Relaxed structures: Tl2SnCl6

In Tl2SnCl6, every Cl atom was replaced by F, Br or I. Each began in the structure of Tl2SnCl6, and the atoms and the lattice relaxed within its symmetry.

Tl2SnCl6 (Fm-3m), relaxed in r2SCAN (VASP):
{"group": "Fm-3m", "cell": {"a": 10.003}, "sites": [["Cl", "24e", 0, 0, 0.2442], ["Sn", "4a", 0, 0, 0], ["Tl", "8c", 0.25, 0.25, 0.25]]}

Tl2SnF6 (Fm-3m), unstable to distortion according to a learned potential, relaxed in PBEsol (VASP):
{"group": "Fm-3m", "cell": {"a": 8.63}, "sites": [["F", "24e", 0, 0, 0.2303], ["Sn", "4a", 0, 0, 0], ["Tl", "8c", 0.25, 0.25, 0.25]]}

Tl2SnBr6 (Fm-3m), unstable to distortion according to a learned potential, relaxed in PBEsol (VASP):
{"group": "Fm-3m", "cell": {"a": 10.353}, "sites": [["Br", "24e", 0, 0, 0.2518], ["Sn", "4a", 0, 0, 0], ["Tl", "8c", 0.25, 0.25, 0.25]]}

Tl2SnI6 (Fm-3m), unstable to distortion according to a learned potential, relaxed in PBEsol (VASP):
{"group": "Fm-3m", "cell": {"a": 11.132}, "sites": [["I", "24e", 0, 0, 0.2556], ["Sn", "4a", 0, 0, 0], ["Tl", "8c", 0.25, 0.25, 0.25]]}

Tl2SnBr6 (Fm-3m), held on the lattice of Tl2SnCl6, relaxed in r2SCAN (VASP):
{"group": "Fm-3m", "cell": {"a": 10.005}, "sites": [["Br", "24e", 0, 0, 0.2566], ["Sn", "4a", 0, 0, 0], ["Tl", "8c", 0.25, 0.25, 0.25]]}

Tl2SnBr6 (Fm-3m), held on the lattice of Tl2SnCl6, relaxed in PBEsol (VASP):
{"group": "Fm-3m", "cell": {"a": 9.865}, "sites": [["Br", "24e", 0, 0, 0.2598], ["Sn", "4a", 0, 0, 0], ["Tl", "8c", 0.25, 0.25, 0.25]]}
